Crystal record: Zn2FeSi (Fm-3m)

This crystal was modelled from Co2FeSi (Fm-3m) by replacing Co by Zn.

How was it computed?
Structure relaxed by PBE in the program VASP. Relaxed separately: the machine-learned potential SevenNet-l3i5.

Computing times, on virtual CPUs of a shared server
Method | k-points | One run
PBE (VASP) | 12×12×12 | 91 s on 1 CPU
r2SCAN (VASP) | 12×12×12 | 2.8 min on 4 CPUs
SevenNet-l3i5 | n/a | under 1 s on 1 CPU
One run is the wall time to compute the 4-atom cell from scratch, at fixed geometry with those k-points, plus any analysis of its bands, orbitals and charges, which differs between methods.

A machine-learned potential finds that this structure, once disturbed, distorts and gains at least 392 meV per atom. PBE: This metal's phonons change too much with the k-mesh or smearing to give. The plasma energy is the unscreened one, from the bands' slopes on the Fermi surface, which was sampled on a fine grid of its own, and not on the k-mesh. It is not the plasmon's energy, which is shifted by transitions between bands. Among metals that have been measured, Drude fits to optical data mostly come within 10% of such values for simple and noble metals. They are up to about 40% lower for transition metals and their compounds, and lower still for strongly correlated ones. Bulk Zn2FeSi was computed with parallel spins. At its relaxed geometry under PBE, the lower of two antiparallel starts ends about 75 meV per magnetic atom lower, so the moment, gap and stability given are not the ground state's.

What does the calculation predict?
Formation energy (eV/atom): PBE gives 0.383, SevenNet-l3i5 gives 0.237
Spin moment per atom (μB): PBE gives 0.50
Volume per atom (Å³): PBE gives 13.90, SevenNet-l3i5 gives 14.16
Drude plasma energy (mean over directions), in eV: PBE gives 5.51

It has no band gap in PBE, and the states at the Fermi level are mainly Fe d. LDA in the program GPAW disagrees on the spin moment per atom, giving 0.32 μB.

What is known of its stability?
At 0 K, PBE finds it unstable in this magnetic order. In PBE it is unstable against its elements.

Where are the atoms?
The crystal is cubic (Fm-3m). Its primitive cell in POSCAR format:
Zn2FeSi
1.0
0 3.0293 3.0293
3.0293 0 3.0293
3.0293 3.0293 0
Si Fe Zn
1 1 2
Direct
0.5 0.5 0.5
0 0 0
0.75 0.75 0.75
0.25 0.25 0.25